Magnetic moments of Ag4Cr3CoO8 (C2/m)

The starting structure is that of Li4Co3NiO8 (R-3m), with Co replaced by Cr, Li replaced by Ag, and Ni replaced by Co.

Method
VASP relaxed the atoms and the lattice in PBE+U, with PBE PAW potentials (O, Cr_pv, Co, Ag), a 520 eV cutoff, Gaussian smearing of 0.05 eV, U = 3.7 eV on Cr d, U = 3.32 eV on Co d and 5×5×5 k-points along the computed cell's own vectors. r2SCAN was run once at that geometry, with no U, from the same starting spins. Its potential for Cr has the 3p shell in the core. The spins are collinear and spin–orbit coupling is left out, so no moment has an orbital part. An atom's moment is the part within a sphere round it, so the atoms' moments needn't add up to the cell's. In a test, such moments on V to Ni lay typically 0.2 to 0.4 μB from measured ordered moments. In a test, a search of spin orders like the one below ended with antiparallel spins for three in four known antiferromagnets, and with parallel ones for seven in eight ferromagnets.

Computing times, on virtual CPUs of a shared server
Method | k-points | Work | Runs | Total CPU time
PBE+U (VASP) | 5×5×5 | 1 cell of 16 atoms, relaxed | 40 | 28 h
r2SCAN (VASP) | 5×5×5 | 1 cell of 16 atoms, fixed geometry | 1 | 78 min
A total includes any relaxation, mostly from another method's geometry, and further runs for band edges, spin states, other properties or references, whose cells and meshes can differ.

A machine-learned potential finds that the relaxed structure, once disturbed, distorts and gains about 142 meV per atom or more. The relaxed crystal lies within 0.1 Å of the higher symmetry R-3m. In a test of crystals so near a higher symmetry, about one in twenty had stopped over 1 meV per atom short of its minimum. The PBE+U formation energy is against the pure elements, each relaxed by the same method but with no U on Cr or Co. It includes the fitted corrections of Wang et al. (2021) that the Materials Project uses: −0.687 eV for each O, −1.999 eV for each Cr and −1.638 eV for each Co. In a test on known compounds, such values lay typically 0.05 eV per atom from measured enthalpies, and over 0.18 in one case of ten. It doesn't show whether the crystal is stable against other compounds.

Structure
The crystal is monoclinic, C2/m (No. 12), with a = 10.405 Å, b = 6.034 Å, c = 7.125 Å, β = 119.2°. These and the sites are of the conventional cell, and the computed one has 16 atoms.

Element | Site | Position | Spin moment in PBE+U (μB) | Spin moment in r2SCAN (μB)
O | 4i | 0.1085, 0, 0.8399 | −0.04 | −0.02
O | 8j | 0.1341, 0.2422, 0.1607 | 0.00 | 0.00
O | 4i | 0.3872, 0, 0.1627 | −0.01 | 0.00
Cr | 4e | 1/4, 1/4, 0 | 2.95 | 2.87
Cr | 2b | 0, 1/2, 0 | −2.93 | −2.85
Co | 2a | 0, 0, 0 | 0.03 | 0.04
Ag | 2d | 0, 1/2, 1/2 | 0.00 | 0.01
Ag | 4f | 1/4, 1/4, 1/2 | 0.00 | 0.01
Ag | 2c | 0, 0, 1/2 | 0.00 | 0.00

Results
Net spin moment of the 16-atom cell: PBE+U gives 3.00 μB, r2SCAN gives 3.00 μB
Formation energy: PBE+U gives −1.517 eV/atom
Volume: PBE+U gives 12.20 Å³ per atom

In PBE+U the state given has antiparallel spins that don't cancel, and a gap at the computed k-points. Its spins started with sizes of 4 μB on Cr. The crystal was first relaxed from a start with parallel spins, and one other pattern of signs was then tried at that geometry. That lay 6 meV per atom of Cr below the first state, so it was relaxed in its turn and is the one given. The first had parallel spins, with a net moment of 9.00 μB for this cell. So small a difference leaves the true order open. The same was done from high starting moments on Co, which ended 20 meV per atom higher, with up to 3.1 μB on Co. The relaxation kept the symmetry of the atoms and their starting spins. Any distortions of under 0.02 Å were then averaged out. The crystal started in the space group R-3m and ended in C2/m. That change may belong to this one state at 0 K, and need not be seen in a sample.